Crystal record: As2PCl (P3m1)

As2PCl was modelled from As2PBr (P3m1; itself made from BiSe by substitution) by replacing Br by Cl.

VASP relaxed the cell in PBE+D3(BJ), with PBE PAW potentials (P, Cl, As), a 370 eV cutoff, Gaussian smearing of 0.1 eV.

Computing times, on virtual CPUs of a shared server
Method | k-points | One run
PBE+D3(BJ) (VASP) | 10×10×2 | 4.1 min on 1 CPU
One run is the wall time to compute the 12-atom cell from scratch, at fixed geometry with those k-points, plus any analysis of its bands, orbitals and charges, which differs between methods.

A machine-learned potential finds that this structure, once disturbed, distorts and gains at least 119 meV per atom. The formation energy's elemental references include orthorhombic P.

The crystal is trigonal (P3m1). Its primitive cell in extended XYZ format, in Å:
12
Lattice="3.6774 0 0 -1.8387 3.1847 0 0 0 20.9143" pbc="T T T"
P 0 0 12.859
P 0 0 7.647
P 1.839 1.062 4.415
As 1.839 1.062 9.572
As 0 2.123 10.928
As 1.839 1.062 14.087
As 0 2.123 6.413
As 0 0 18.421
As 0 0 3.17
Cl 0 2.123 16.904
Cl 1.839 1.062 19.804
Cl 0 2.123 1.265

Method | Formation energy (eV/atom) | Volume per atom (Å³)
PBE+D3(BJ) | −0.054 | 20.41

It has no band gap in PBE+D3(BJ).